Relaxed structures: Mo8Cr

In Mo8Cr, a fraction x of the Mo atoms was replaced by W. Every composition used one cell of 9 atoms with 8 of these sites, and the atoms and the lattice relaxed.

Mo8Cr (I4/mmm), relaxed in PBEsol:
{"group": "I4/mmm", "cell": {"a": 9.297, "c": 3.104}, "sites": [["Cr", "2a", 0, 0, 0], ["Mo", "8h", 0.1637, 0.1637, 0.5], ["Mo", "8i", 0, 0.3311, 0]]}

Mo8Cr (I4/mmm), relaxed in r2SCAN+rVV10:
{"group": "I4/mmm", "cell": {"a": 9.336, "c": 3.118}, "sites": [["Cr", "2a", 0, 0, 0], ["Mo", "8h", 0.1635, 0.1635, 0.5], ["Mo", "8i", 0, 0.3311, 0]]}

Mo8Cr (I4/mmm), relaxed in HSE06:
{"group": "I4/mmm", "cell": {"a": 9.313, "c": 3.109}, "sites": [["Cr", "2a", 0, 0, 0], ["Mo", "8h", 0.1631, 0.1631, 0.5], ["Mo", "8i", 0, 0.331, 0]]}

Mo7WCr (Fmm2), relaxed in PBEsol:
{"group": "Fmm2", "cell": {"a": 3.107, "b": 13.168, "c": 13.146}, "sites": [["Cr", "4a", 0, 0, 0.0003], ["Mo", "4a", 0, 0, 0.3362], ["Mo", "8c", 0, 0.1638, 0.4998], ["Mo", "8c", 0, 0.1656, 0.8346], ["Mo", "8c", 0, 0.1659, 0.1656], ["W", "4a", 0, 0, 0.6635]]}

Mo7WCr (Fmm2), relaxed in r2SCAN+rVV10:
{"group": "Fmm2", "cell": {"a": 3.12, "b": 13.22, "c": 13.201}, "sites": [["Cr", "4a", 0, 0, 0.0003], ["Mo", "4a", 0, 0, 0.3364], ["Mo", "8c", 0, 0.1636, 0.4999], ["Mo", "8c", 0, 0.1655, 0.8345], ["Mo", "8c", 0, 0.1658, 0.1655], ["W", "4a", 0, 0, 0.6634]]}

Mo7WCr (Fmm2), relaxed in HSE06:
{"group": "Fmm2", "cell": {"a": 3.113, "b": 13.193, "c": 13.175}, "sites": [["Cr", "4a", 0, 0, 0], ["Mo", "4a", 0, 0, 0.337], ["Mo", "8c", 0, 0.1632, 0.4999], ["Mo", "8c", 0, 0.1655, 0.8346], ["Mo", "8c", 0, 0.166, 0.1655], ["W", "4a", 0, 0, 0.6629]]}

Mo3W5Cr (Imm2), relaxed in PBEsol:
{"group": "Imm2", "cell": {"a": 3.121, "b": 9.333, "c": 9.334}, "sites": [["Cr", "2a", 0, 0, 0.9999], ["Mo", "2a", 0, 0, 0.6687], ["Mo", "4d", 0, 0.3317, 0.0001], ["W", "2a", 0, 0, 0.3318], ["W", "4d", 0, 0.3359, 0.6634], ["W", "4d", 0, 0.3364, 0.3363]]}

Mo3W5Cr (Imm2), relaxed in r2SCAN+rVV10:
{"group": "Imm2", "cell": {"a": 3.13, "b": 9.363, "c": 9.364}, "sites": [["Cr", "2a", 0, 0, 0], ["Mo", "2a", 0, 0, 0.6688], ["Mo", "4d", 0, 0.3315, 0.0001], ["W", "2a", 0, 0, 0.3316], ["W", "4d", 0, 0.3362, 0.6632], ["W", "4d", 0, 0.3365, 0.3366]]}

Mo3W5Cr (Imm2), relaxed in HSE06:
{"group": "Imm2", "cell": {"a": 3.126, "b": 9.359, "c": 9.359}, "sites": [["Cr", "2a", 0, 0, 0.9999], ["Mo", "2a", 0, 0, 0.6684], ["Mo", "4d", 0, 0.3317, 0.0003], ["W", "2a", 0, 0, 0.3321], ["W", "4d", 0, 0.3366, 0.6624], ["W", "4d", 0, 0.3372, 0.3371]]}

Mo2W6Cr (Immm), relaxed in PBEsol:
{"group": "Immm", "cell": {"a": 3.125, "b": 9.341, "c": 9.342}, "sites": [["Cr", "2a", 0, 0, 0], ["Mo", "4g", 0, 0.3317, 0], ["W", "4i", 0, 0, 0.3315], ["W", "8l", 0, 0.336, 0.3366]]}

Mo2W6Cr (Immm), relaxed in r2SCAN+rVV10:
{"group": "Immm", "cell": {"a": 3.132, "b": 9.37, "c": 9.37}, "sites": [["Cr", "2a", 0, 0, 0], ["Mo", "4i", 0, 0, 0.3316], ["W", "4g", 0, 0.3314, 0], ["W", "8l", 0, 0.3367, 0.3362]]}

Mo2W6Cr (Immm), relaxed in HSE06:
{"group": "Immm", "cell": {"a": 3.13, "b": 9.369, "c": 9.37}, "sites": [["Cr", "2a", 0, 0, 0], ["Mo", "4i", 0, 0, 0.3316], ["W", "4g", 0, 0.3319, 0], ["W", "8l", 0, 0.3375, 0.3366]]}

W8Cr (I4/mmm), relaxed in PBEsol:
{"group": "I4/mmm", "cell": {"a": 9.361, "c": 3.132}, "sites": [["Cr", "2a", 0, 0, 0], ["W", "8h", 0.1638, 0.1638, 0.5], ["W", "8i", 0, 0.3314, 0]]}

W8Cr (I4/mmm), relaxed in r2SCAN+rVV10:
{"group": "I4/mmm", "cell": {"a": 9.386, "c": 3.137}, "sites": [["Cr", "2a", 0, 0, 0], ["W", "8h", 0.1637, 0.1637, 0.5], ["W", "8i", 0, 0.3315, 0]]}

W8Cr (I4/mmm), relaxed in HSE06:
{"group": "I4/mmm", "cell": {"a": 9.392, "c": 3.137}, "sites": [["Cr", "2a", 0, 0, 0], ["W", "8h", 0.1631, 0.1631, 0.5], ["W", "8i", 0, 0.3315, 0]]}
